Relaxed structures: BaSrZr2O6

Shear strain was applied to BaSrZr2O6 between [110] and [001]. The strain is the decrease of the right angle between them, in hundredths of a radian. Only the atoms relaxed in the strained cells.

BaSrZr2O6 (Fm-3m), +1.12% shear strain between [110] and [001], relaxed in PBEsol (GPAW):
{"group": "C2/m", "cell": {"a": 10.119, "b": 5.873, "c": 5.873, "beta": 124.84}, "sites": [["Ba", "2a", 0, 0, 0], ["O", "2b", 0, 0.5, 0], ["O", "2c", 0, 0, 0.5], ["O", "4e", 0.25, 0.25, 0], ["O", "4f", 0.25, 0.25, 0.5], ["Sr", "2d", 0, 0.5, 0.5], ["Zr", "4i", 0.25, 0, 0.75]]}

BaSrZr2O6 (Fm-3m), +2.25% shear strain between [110] and [001], relaxed in PBEsol (GPAW):
{"group": "C2/m", "cell": {"a": 10.064, "b": 5.873, "c": 5.873, "beta": 124.4}, "sites": [["Ba", "2a", 0, 0, 0], ["O", "2b", 0, 0.5, 0], ["O", "2c", 0, 0, 0.5], ["O", "4e", 0.25, 0.25, 0], ["O", "4f", 0.25, 0.25, 0.5], ["Sr", "2d", 0, 0.5, 0.5], ["Zr", "4i", 0.25, 0, 0.75]]}

BaSrZr2O6 (Fm-3m), +3.38% shear strain between [110] and [001], relaxed in PBEsol (GPAW):
{"group": "C2/m", "cell": {"a": 10.01, "b": 5.873, "c": 5.874, "beta": 123.97}, "sites": [["Ba", "2a", 0, 0, 0], ["O", "2b", 0, 0.5, 0], ["O", "2c", 0, 0, 0.5], ["O", "4e", 0.25, 0.25, 0], ["O", "4f", 0.25, 0.25, 0.5], ["Sr", "2d", 0, 0.5, 0.5], ["Zr", "4i", 0.25, 0, 0.75]]}
